Relaxed structures: CoNiP

Biaxial strain was applied to CoNiP in the (100) plane. Positive strain is tensile. The atoms and the rest of the lattice relaxed, so that the only stress is the imposed one.

CoNiP (P4/nmm), relaxed in r2SCAN (VASP):
{"group": "P4/nmm", "origin": 2, "cell": {"a": 3.357, "c": 5.673}, "sites": [["Co", "2c", 0.25, 0.25, 0.6316], ["Ni", "2a", 0.25, 0.75, 0], ["P", "2c", 0.25, 0.25, 0.2624]]}

CoNiP (P4/nmm), relaxed in OFR2 (VASP):
{"group": "P4/nmm", "origin": 2, "cell": {"a": 3.351, "c": 5.668}, "sites": [["Co", "2c", 0.25, 0.25, 0.6322], ["Ni", "2a", 0.25, 0.75, 0], ["P", "2c", 0.25, 0.25, 0.263]]}

CoNiP (P4/nmm), relaxed in WC (SIESTA):
{"group": "P4/nmm", "origin": 2, "cell": {"a": 3.345, "c": 5.722}, "sites": [["Co", "2c", 0.25, 0.25, 0.633], ["Ni", "2a", 0.25, 0.75, 0], ["P", "2c", 0.25, 0.25, 0.2641]]}

CoNiP (P4/nmm), -3% biaxial strain in the (100) plane, relaxed in r2SCAN (VASP):
{"group": "Pmmn", "origin": 2, "cell": {"a": 3.256, "b": 3.462, "c": 5.502}, "sites": [["Co", "2b", 0.25, 0.75, 0.3651], ["Ni", "2a", 0.25, 0.25, 0.9974], ["P", "2b", 0.25, 0.75, 0.7384]]}

CoNiP (P4/nmm), -3% biaxial strain in the (100) plane, relaxed in PBEsol (VASP):
{"group": "Pmmn", "origin": 2, "cell": {"a": 3.236, "b": 3.449, "c": 5.511}, "sites": [["Co", "2b", 0.25, 0.75, 0.3642], ["Ni", "2a", 0.25, 0.25, 0.9969], ["P", "2b", 0.25, 0.75, 0.7373]]}

CoNiP (P4/nmm), -3% biaxial strain in the (100) plane, relaxed in OFR2 (VASP):
{"group": "Pmmn", "origin": 2, "cell": {"a": 3.25, "b": 3.457, "c": 5.497}, "sites": [["Co", "2b", 0.25, 0.75, 0.3643], ["Ni", "2a", 0.25, 0.25, 0.9972], ["P", "2b", 0.25, 0.75, 0.7378]]}

CoNiP (P4/nmm), -3% biaxial strain in the (100) plane, relaxed in WC (SIESTA):
{"group": "Pmmn", "origin": 2, "cell": {"a": 3.245, "b": 3.462, "c": 5.55}, "sites": [["Co", "2b", 0.25, 0.75, 0.3641], ["Ni", "2a", 0.25, 0.25, 0.9967], ["P", "2b", 0.25, 0.75, 0.7368]]}

CoNiP (P4/nmm), -1.5% biaxial strain in the (100) plane, relaxed in r2SCAN (VASP):
{"group": "Pmmn", "origin": 2, "cell": {"a": 3.306, "b": 3.41, "c": 5.588}, "sites": [["Co", "2b", 0.25, 0.75, 0.3668], ["Ni", "2a", 0.25, 0.25, 0.9988], ["P", "2b", 0.25, 0.75, 0.738]]}

CoNiP (P4/nmm), -1.5% biaxial strain in the (100) plane, relaxed in PBEsol (VASP):
{"group": "Pmmn", "origin": 2, "cell": {"a": 3.286, "b": 3.393, "c": 5.597}, "sites": [["Co", "2b", 0.25, 0.75, 0.3658], ["Ni", "2a", 0.25, 0.25, 0.9984], ["P", "2b", 0.25, 0.75, 0.7369]]}

CoNiP (P4/nmm), -1.5% biaxial strain in the (100) plane, relaxed in OFR2 (VASP):
{"group": "Pmmn", "origin": 2, "cell": {"a": 3.3, "b": 3.404, "c": 5.582}, "sites": [["Co", "2b", 0.25, 0.75, 0.366], ["Ni", "2a", 0.25, 0.25, 0.9988], ["P", "2b", 0.25, 0.75, 0.7374]]}

CoNiP (P4/nmm), -1.5% biaxial strain in the (100) plane, relaxed in WC (SIESTA):
{"group": "Pmmn", "origin": 2, "cell": {"a": 3.295, "b": 3.404, "c": 5.636}, "sites": [["Co", "2b", 0.25, 0.75, 0.3655], ["Ni", "2a", 0.25, 0.25, 0.9982], ["P", "2b", 0.25, 0.75, 0.7365]]}

CoNiP (P4/nmm), +1.5% biaxial strain in the (100) plane, relaxed in r2SCAN (VASP):
{"group": "Pmmn", "origin": 2, "cell": {"a": 3.303, "b": 3.407, "c": 5.758}, "sites": [["Co", "2b", 0.25, 0.75, 0.37], ["Ni", "2a", 0.25, 0.25, 0.999], ["P", "2b", 0.25, 0.75, 0.737]]}

CoNiP (P4/nmm), +1.5% biaxial strain in the (100) plane, relaxed in PBEsol (VASP):
{"group": "Pmmn", "origin": 2, "cell": {"a": 3.277, "b": 3.386, "c": 5.767}, "sites": [["Co", "2b", 0.25, 0.75, 0.369], ["Ni", "2a", 0.25, 0.25, 0.998], ["P", "2b", 0.25, 0.75, 0.7359]]}

CoNiP (P4/nmm), +1.5% biaxial strain in the (100) plane, relaxed in OFR2 (VASP):
{"group": "Pmmn", "origin": 2, "cell": {"a": 3.296, "b": 3.401, "c": 5.752}, "sites": [["Co", "2b", 0.25, 0.75, 0.3695], ["Ni", "2a", 0.25, 0.25, 0.998], ["P", "2b", 0.25, 0.75, 0.7365]]}

CoNiP (P4/nmm), +1.5% biaxial strain in the (100) plane, relaxed in WC (SIESTA):
{"group": "Pmmn", "origin": 2, "cell": {"a": 3.286, "b": 3.396, "c": 5.808}, "sites": [["Co", "2b", 0.25, 0.75, 0.3687], ["Ni", "2a", 0.25, 0.25, 0.9974], ["P", "2b", 0.25, 0.75, 0.7355]]}

CoNiP (P4/nmm), +3% biaxial strain in the (100) plane, relaxed in r2SCAN (VASP):
{"group": "Pmmn", "origin": 2, "cell": {"a": 3.249, "b": 3.457, "c": 5.843}, "sites": [["Co", "2b", 0.25, 0.75, 0.3716], ["Ni", "2a", 0.25, 0.25, 0.9982], ["P", "2b", 0.25, 0.75, 0.7363]]}

CoNiP (P4/nmm), +3% biaxial strain in the (100) plane, relaxed in PBEsol (VASP):
{"group": "Pmmn", "origin": 2, "cell": {"a": 3.216, "b": 3.436, "c": 5.852}, "sites": [["Co", "2b", 0.25, 0.75, 0.3708], ["Ni", "2a", 0.25, 0.25, 0.9951], ["P", "2b", 0.25, 0.75, 0.7354]]}

CoNiP (P4/nmm), +3% biaxial strain in the (100) plane, relaxed in OFR2 (VASP):
{"group": "Pmmn", "origin": 2, "cell": {"a": 3.237, "b": 3.451, "c": 5.837}, "sites": [["Co", "2b", 0.25, 0.75, 0.3712], ["Ni", "2a", 0.25, 0.25, 0.996], ["P", "2b", 0.25, 0.75, 0.7359]]}

CoNiP (P4/nmm), +3% biaxial strain in the (100) plane, relaxed in WC (SIESTA):
{"group": "Pmmn", "origin": 2, "cell": {"a": 3.221, "b": 3.446, "c": 5.893}, "sites": [["Co", "2b", 0.25, 0.75, 0.3707], ["Ni", "2a", 0.25, 0.25, 0.9935], ["P", "2b", 0.25, 0.75, 0.7352]]}

CoNiP (P4/nmm), +3% biaxial strain in the (100) plane, other dimensions held, relaxed in r2SCAN (VASP):
{"group": "Pmmn", "origin": 2, "cell": {"a": 3.357, "b": 3.457, "c": 5.843}, "sites": [["Co", "2b", 0.25, 0.75, 0.372], ["Ni", "2a", 0.25, 0.25, 0], ["P", "2b", 0.25, 0.75, 0.7379]]}

CoNiP (P4/nmm), +3% biaxial strain in the (100) plane, other dimensions held, relaxed in PBEsol (VASP):
{"group": "Pmmn", "origin": 2, "cell": {"a": 3.336, "b": 3.436, "c": 5.852}, "sites": [["Co", "2b", 0.25, 0.75, 0.3707], ["Ni", "2a", 0.25, 0.25, 0.9989], ["P", "2b", 0.25, 0.75, 0.7369]]}

CoNiP (P4/nmm), +3% biaxial strain in the (100) plane, other dimensions held, relaxed in OFR2 (VASP):
{"group": "Pmmn", "origin": 2, "cell": {"a": 3.351, "b": 3.451, "c": 5.837}, "sites": [["Co", "2b", 0.25, 0.75, 0.3714], ["Ni", "2a", 0.25, 0.25, 0.9993], ["P", "2b", 0.25, 0.75, 0.7374]]}

CoNiP (P4/nmm), +3% biaxial strain in the (100) plane, other dimensions held, relaxed in WC (SIESTA):
{"group": "Pmmn", "origin": 2, "cell": {"a": 3.345, "b": 3.446, "c": 5.893}, "sites": [["Co", "2b", 0.25, 0.75, 0.3704], ["Ni", "2a", 0.25, 0.25, 0.9981], ["P", "2b", 0.25, 0.75, 0.7366]]}
